Relaxed structures: Ti4Ni3P8

Biaxial strain was applied to Ti4Ni3P8 in the (001) plane. Positive strain is tensile. Indices refer to the conventional cell of the ordered crystal (P-4m2). The atoms and the rest of the lattice relaxed, so that the only stress is the imposed one.

Ti4Ni3P8 (P-4m2), -0.8% biaxial strain in the (001) plane, relaxed in PBE (GPAW):
{"group": "P-4m2", "cell": {"a": 3.455, "c": 17.028}, "sites": [["Ni", "1b", 0.5, 0.5, 0], ["Ni", "1c", 0.5, 0.5, 0.5], ["Ni", "1d", 0, 0, 0.5], ["P", "2e", 0, 0, 0.2454], ["P", "2f", 0.5, 0.5, 0.2458], ["P", "2g", 0, 0.5, 0.0776], ["P", "2g", 0, 0.5, 0.586], ["Ti", "2g", 0, 0.5, 0.358], ["Ti", "2g", 0, 0.5, 0.8672]]}

Ti4Ni3P8 (P-4m2), -1.6% biaxial strain in the (001) plane, relaxed in PBE (GPAW):
{"group": "P-4m2", "cell": {"a": 3.427, "c": 17.165}, "sites": [["Ni", "1b", 0.5, 0.5, 0], ["Ni", "1c", 0.5, 0.5, 0.5], ["Ni", "1d", 0, 0, 0.5], ["P", "2e", 0, 0, 0.2456], ["P", "2f", 0.5, 0.5, 0.246], ["P", "2g", 0, 0.5, 0.0781], ["P", "2g", 0, 0.5, 0.5862], ["Ti", "2g", 0, 0.5, 0.3578], ["Ti", "2g", 0, 0.5, 0.8666]]}

Ti4Ni3P8 (P-4m2), -2.4% biaxial strain in the (001) plane, relaxed in PBE (GPAW):
{"group": "P-4m2", "cell": {"a": 3.399, "c": 17.307}, "sites": [["Ni", "1b", 0.5, 0.5, 0], ["Ni", "1c", 0.5, 0.5, 0.5], ["Ni", "1d", 0, 0, 0.5], ["P", "2e", 0, 0, 0.2457], ["P", "2f", 0.5, 0.5, 0.2461], ["P", "2g", 0, 0.5, 0.0787], ["P", "2g", 0, 0.5, 0.5865], ["Ti", "2g", 0, 0.5, 0.3576], ["Ti", "2g", 0, 0.5, 0.866]]}

Ti4Ni3P8 (P-4m2), -2.4% biaxial strain in the (001) plane, other dimensions held, relaxed in PBE (GPAW):
{"group": "P-4m2", "cell": {"a": 3.399, "c": 16.895}, "sites": [["Ni", "1b", 0.5, 0.5, 0], ["Ni", "1c", 0.5, 0.5, 0.5], ["Ni", "1d", 0, 0, 0.5], ["P", "2e", 0, 0, 0.2452], ["P", "2f", 0.5, 0.5, 0.2456], ["P", "2g", 0, 0.5, 0.0783], ["P", "2g", 0, 0.5, 0.5872], ["Ti", "2g", 0, 0.5, 0.3577], ["Ti", "2g", 0, 0.5, 0.8672]]}
